CaLa2In (P4/mmm)

This crystal was derived from CaLa2Zn (P4/mmm) by replacing Zn by In.

PBEsol: plane-wave DFT (our DFT code), gave the structure
r2SCAN: meta-GGA DFT (our DFT code), relaxed for itself

Computing times, on virtual CPUs of a shared AMD EPYC server
Method | k-points | One run
PBEsol (our DFT code) | 10×10×5 | 22 s on 1 CPU
r2SCAN (our DFT code) | 10×10×5 | 38 s on 1 CPU
mBEEF (VASP) | 10×10×5 | not given
HSE06 (our DFT code) | 8×8×4 | 73 s on 2 CPUs
One run is the wall time to compute the 4-atom cell from scratch, at fixed geometry with those k-points, plus any analysis of its bands, orbitals and charges, which differs between methods.

The cell's proportions changed by 28% as it relaxed. A machine-learned potential finds that this structure, once disturbed, distorts and gains at least 26 meV per atom. The plasma energy is the unscreened one, from the bands' slopes on the Fermi surface, which was sampled on a fine grid of its own, and not on the k-mesh. It is not the plasmon's energy, which is shifted by transitions between bands. Among metals that have been measured, Drude fits to optical data mostly come within 10% of such values for simple and noble metals. They are up to about 40% lower for transition metals and their compounds, and lower still for strongly correlated ones. The mean over directions is a root mean square, and can be far from the value in any one direction: here the values in the basal plane and along c differ by a factor of up to 1.6. The product ρλ of resistivity and mean free path follows from the Fermi surface alone, which was sampled on a fine grid of its own, and not on the k-mesh. It assumes one mean free path λ for all electrons, and gives neither ρ nor λ by itself. The smaller it is, the less resistivity a thin film's or wire's surfaces add. As a guide to real films it is rough: among metals that have been measured, fits to resistivity against thickness match it for some, and are larger for most, at times tenfold. The mean over directions is a harmonic one, and can be far from the value in any one direction: here the values in the basal plane and along c differ by a factor of up to 2.2.

The crystal is tetragonal (P4/mmm). Its primitive cell in POSCAR format:
CaLa2In
1.0
4.1802 0 0
0 4.1802 0
0 0 7.4341
Ca In La
1 1 2
Direct
0 0 0
0 0 0.5
0.5 0.5 0.2816
0.5 0.5 0.7184

Formation energy (eV/atom): PBEsol gives −0.209, r2SCAN gives −0.279
Volume per atom (Å³): PBEsol gives 32.48, r2SCAN gives 34.41
Drude plasma energy (mean over directions), in eV: PBEsol gives 2.96, r2SCAN gives 2.81
Resistivity times mean free path, ρλ (mean over directions), in 10⁻¹⁶ Ω m²: PBEsol gives 16.5, r2SCAN gives 17.6

It has no band gap in PBEsol. It has none in HSE06 either. WC in the program GPAW has no result, as it didn't converge within the allowed steps. The machine-learned potential SevenNet-0 has no result, as it relaxes the parent to another structure.

At 0 K, PBEsol finds it unstable against strain.